Relaxed structures: CdZn3S4

One point defect at a time was put into CdZn3S4: S vacancy (site 2 of 4); Zn vacancy (site 1 of 3). The perfect cell has 32 atoms. Its lattice was held, and the atoms relaxed.

A neutral S vacancy (site 2 of 4) in CdZn3S4 (P3m1), 32-atom cell, relaxed in PBE (GPAW):
31
Lattice="7.8375 0 0 -3.9188 6.7875 0 0 0 12.9394" pbc="T T T"
Cd 0 6.779 0.008
Cd 3.919 6.757 0.048
Cd 1.944 3.349 0.122
Cd 5.894 3.349 0.122
S 3.919 6.637 2.573
S 0 6.717 2.556
S 1.869 3.23 2.683
S 5.969 3.23 2.683
Zn 3.919 2.222 3.284
Zn -1.944 5.522 3.291
Zn 1.945 5.522 3.291
Zn 0 1.956 3.889
S 3.919 2.236 5.695
S -1.967 5.715 5.657
S 1.967 5.715 5.657
Zn 0 0.524 6.069
Zn 2.256 3.624 6.549
Zn 5.582 3.624 6.549
Zn 0 6.727 6.486
S 0 0.082 8.623
S 3.919 0.027 8.824
S -1.956 3.43 8.82
S 1.957 3.43 8.82
Zn 1.917 1.128 9.546
Zn 5.921 1.128 9.546
Zn 0 4.573 9.596
Zn 3.919 4.64 9.577
S 1.944 1.119 11.893
S 5.894 1.119 11.893
S 0 4.488 11.938
S 3.919 4.476 11.933

A neutral Zn vacancy (site 1 of 3) in CdZn3S4 (P3m1), 32-atom cell, relaxed in PBE (GPAW):
{"group": "P3m1", "cell": {"a": 7.838, "c": 12.939}, "sites": [["Cd", "1c", "2/3", "1/3", 0.0027], ["Cd", "3d", 0.1587, 0.3174, 0.0023], ["S", "1a", 0, 0, 0.9064], ["S", "1b", "1/3", "2/3", 0.4397], ["S", "1c", "2/3", "1/3", 0.2003], ["S", "1c", "2/3", "1/3", 0.6848], ["S", "3d", 0.0029, 0.5014, 0.9229], ["S", "3d", 0.1662, 0.3323, 0.1997], ["S", "3d", 0.1693, 0.3385, 0.683], ["S", "3d", 0.333, 0.1665, 0.4431], ["Zn", "1b", "1/3", "2/3", 0.2578], ["Zn", "1c", "2/3", "1/3", 0.5024], ["Zn", "3d", 0.0055, 0.5027, 0.7392], ["Zn", "3d", 0.1676, 0.3353, 0.5042], ["Zn", "3d", 0.3333, 0.1666, 0.2609]]}
